Relaxed structures: Cd2SnS2Se

In Cd2SnS2Se, one Se atom in 4 was replaced by Cl or As. All runs used one cell of 24 atoms, in which the atoms and the lattice relaxed.

Cd2SnS2Se (P3m1), relaxed in r2SCAN:
{"group": "P3m1", "cell": {"a": 3.998, "c": 9.793}, "sites": [["Cd", "1a", 0, 0, 0.6493], ["Cd", "1c", "2/3", "1/3", 0.3378], ["S", "1a", 0, 0, 0.1878], ["S", "1b", "1/3", "2/3", 0.4976], ["Se", "1c", "2/3", "1/3", 0.82], ["Sn", "1b", "1/3", "2/3", 0.0076]]}

Cl substituting for Se in Cd2SnS2Se (P3m1), 1 in 4, relaxed in r2SCAN:
24
Lattice="7.9833 -0.0039 0.005 -3.9951 6.9199 -0.0013 0.0061 0.0017 9.8782" pbc="T T T"
Sn 5.951 3.46 0.109
Sn -0.005 6.917 0.103
Sn 3.978 6.889 0.12
Sn 1.989 3.46 0.167
S 3.989 4.61 1.612
S 5.972 1.139 1.85
S 2.02 1.159 1.923
S 0.032 4.63 1.905
Cd -0.003 2.305 3.369
Cd 3.994 2.264 3.403
Cd -1.966 5.784 3.396
Cd 1.961 5.786 3.403
S 3.995 -0.001 4.943
S 2.011 3.469 4.935
S 5.961 3.458 4.874
S 3.969 6.894 4.887
Cd 2.037 1.126 6.387
Cd 5.938 1.118 6.399
Cd 3.99 4.61 6.433
Cd 0 4.663 6.389
Cl -0.006 2.302 7.79
Se 4.013 2.311 8.138
Se -2.001 5.762 8.079
Se 2.007 5.768 8.152

Cl substituting for Se in Cd2SnS2Se (P3m1), 1 in 4, relaxed in PBEsol:
24
Lattice="7.9205 -0.0003 -0.0001 -3.9605 6.8615 -0.0001 -0.0002 -0.0003 9.6944" pbc="T T T"
Sn 1.999 3.442 0.127
Sn 5.915 3.441 0.125
Sn 3.958 6.834 0.125
Sn -0.003 6.859 0.096
S 3.957 4.574 1.67
S 1.98 1.141 1.834
S 5.933 1.14 1.829
S -0.002 4.578 1.832
Cd -0.002 2.286 3.304
Cd 3.956 2.26 3.321
Cd -1.961 5.729 3.319
Cd 1.955 5.728 3.32
S 1.983 3.432 4.817
S 5.933 3.431 4.814
S -0.003 6.859 4.808
S 3.957 6.855 4.817
Cd 2.018 1.116 6.263
Cd 5.895 1.117 6.265
Cd -0.001 4.622 6.266
Cd 3.959 4.571 6.301
Cl -0.003 2.287 7.766
Se -1.985 5.716 7.949
Se 3.957 2.286 7.95
Se 1.977 5.715 7.952

As substituting for Se in Cd2SnS2Se (P3m1), 1 in 4, relaxed in r2SCAN:
{"group": "P3m1", "cell": {"a": 7.955, "c": 9.783}, "sites": [["As", "1a", 0, 0, 0.8305], ["Cd", "1a", 0, 0, 0.338], ["Cd", "1c", "2/3", "1/3", 0.6478], ["Cd", "3d", 0.1642, 0.3284, 0.6506], ["Cd", "3d", 0.5011, 0.0022, 0.3359], ["S", "1b", "1/3", "2/3", 0.4989], ["S", "1c", "2/3", "1/3", 0.1913], ["S", "3d", 0.1656, 0.3312, 0.1852], ["S", "3d", 0.3332, 0.1666, 0.4984], ["Se", "3d", 0.5008, 0.0015, 0.8241], ["Sn", "1b", "1/3", "2/3", 0.0103], ["Sn", "3d", 0.3253, 0.1626, 0.0002]]}

As substituting for Se in Cd2SnS2Se (P3m1), 1 in 4, relaxed in PBEsol:
{"group": "P3m1", "cell": {"a": 7.881, "c": 9.625}, "sites": [["As", "1a", 0, 0, 0.8294], ["Cd", "1a", 0, 0, 0.3397], ["Cd", "1c", "2/3", "1/3", 0.6478], ["Cd", "3d", 0.1645, 0.3289, 0.6515], ["Cd", "3d", 0.501, 0.0021, 0.3371], ["S", "1b", "1/3", "2/3", 0.4997], ["S", "1c", "2/3", "1/3", 0.1855], ["S", "3d", 0.1655, 0.3311, 0.1834], ["S", "3d", 0.3337, 0.1669, 0.4964], ["Se", "3d", 0.5014, 0.0028, 0.8247], ["Sn", "1b", "1/3", "2/3", 0.0092], ["Sn", "3d", 0.326, 0.163, 0.0032]]}
